Crystal record: Sc4Li3Zn (P4/mmm)

Sc4Li3Zn was modelled from Sc4Pd3Zn (P4/mmm) by replacing Pd by Li.

How was it computed?
VASP relaxed the cell in PBEsol, with PBE PAW potentials (Li_sv, Sc_sv, Zn), a 520 eV cutoff, Gaussian smearing of 0.1 eV. A copy was also relaxed with the machine-learned potential MACE-MPA-0 and r2SCAN (GPAW).

Computing times, on virtual CPUs of a shared Intel Xeon server
Method | k-points | One run
PBEsol (VASP) | 11×11×3 | not given
r2SCAN (GPAW) | 11×11×3 | 10 min on 8 CPUs
MACE-MPA-0 | n/a | under 1 s on 1 CPU
One run is the wall time to compute the 8-atom cell from scratch, at fixed geometry with those k-points, plus any analysis of its bands, orbitals and charges, which differs between methods.

The density of states is a broadened average over interpolated bands, and can be 20% or more from the value at the Fermi level itself.

Where are the atoms?
The crystal is tetragonal, P4/mmm (No. 123), with a = 3.388 Å, c = 13.829 Å. Its sites are Sc 2g (0, 0, 0.1265), 2g (0, 0, 0.3860); Zn 1d (1/2, 1/2, 1/2); Li 1c (1/2, 1/2, 0), 2h (1/2, 1/2, 0.2561).

What does the calculation predict?
Property | PBEsol | MACE-MPA-0 | r2SCAN
Formation energy (eV/atom) | 0.072 | 0.060 | 0.058
Volume per atom (Å³) | 19.84 | 20.46 | 20.58
Bulk modulus (GPa) | 44 | 39 | n/a
Density of states at E_F (states/eV per atom) | 1.35 | n/a | 1.16
Shear modulus (GPa) | 22 | 22 | n/a
Debye temperature from elasticity (K) | 347 | 346 | n/a
Highest phonon at Γ (cm⁻¹) | 371 | 333 | n/a

It has no band gap in PBEsol, and the states at the Fermi level are mainly Sc d.

What is known of its stability?
At 0 K, PBEsol finds no imaginary vibration at the zone centre. In PBEsol it is unstable against its elements.